Relaxed structures: Bi2RuTiO6

In Bi2RuTiO6, every Bi atom was replaced by Sb or La. Each began in the structure of Bi2RuTiO6, and the atoms and the lattice relaxed within its symmetry.

Bi2RuTiO6 (C2/m), unstable to distortion according to a learned potential, relaxed in TPSS (VASP):
{"group": "C2/m", "cell": {"a": 5.92, "b": 5.45, "c": 7.824, "beta": 94.37}, "sites": [["Bi", "4i", 0.0675, 0, 0.7291], ["O", "4e", 0.25, 0.25, 0], ["O", "4f", 0.25, 0.25, 0.5], ["O", "4i", 0.0417, 0.5, 0.2476], ["Ru", "2d", 0, 0.5, 0.5], ["Ti", "2b", 0, 0.5, 0]]}

Sb2RuTiO6 (C2/m), unstable to distortion according to a learned potential, relaxed in PBEsol (VASP):
{"group": "C2/m", "cell": {"a": 6.024, "b": 5.328, "c": 7.734, "beta": 93.53}, "sites": [["O", "4e", 0.25, 0.25, 0], ["O", "4f", 0.25, 0.25, 0.5], ["O", "4i", 0.0409, 0.5, 0.2481], ["Ru", "2d", 0, 0.5, 0.5], ["Sb", "4i", 0.1148, 0, 0.7263], ["Ti", "2b", 0, 0.5, 0]]}

Sb2RuTiO6 (C2/m), unstable to distortion according to a learned potential, relaxed in TPSS (VASP):
{"group": "C2/m", "cell": {"a": 6.109, "b": 5.363, "c": 7.812, "beta": 93.6}, "sites": [["O", "4e", 0.25, 0.25, 0], ["O", "4f", 0.25, 0.25, 0.5], ["O", "4i", 0.0419, 0.5, 0.2475], ["Ru", "2d", 0, 0.5, 0.5], ["Sb", "4i", 0.1205, 0, 0.7215], ["Ti", "2b", 0, 0.5, 0]]}

La2RuTiO6 (P4/mmm), unstable to distortion according to a learned potential, relaxed in TPSS (VASP):
{"group": "P4/mmm", "cell": {"a": 3.983, "c": 7.805}, "sites": [["La", "2g", 0, 0, 0.2647], ["O", "2e", 0, 0.5, 0.5], ["O", "2f", 0, 0.5, 0], ["O", "2h", 0.5, 0.5, 0.2438], ["Ru", "1d", 0.5, 0.5, 0.5], ["Ti", "1c", 0.5, 0.5, 0]]}
